Relaxed structures: SbS2

The crystal structure of SbS2 was changed from C2/m to C2 or pyrite. The composition was held, and the atoms and the lattice relaxed within each structure's symmetry.

SbS2 (Pa-3), relaxed in r2SCAN+D3(BJ) (VASP):
{"group": "Pa-3", "cell": {"a": 6.432}, "sites": [["S", "8c", 0.1511, 0.6511, 0.8489], ["Sb", "4a", 0, 0, 0]]}

SbS2 (Pa-3), relaxed in rev-vdW-DF2 (VASP):
{"group": "Pa-3", "cell": {"a": 6.496}, "sites": [["S", "8c", 0.1461, 0.6461, 0.8539], ["Sb", "4a", 0, 0, 0]]}
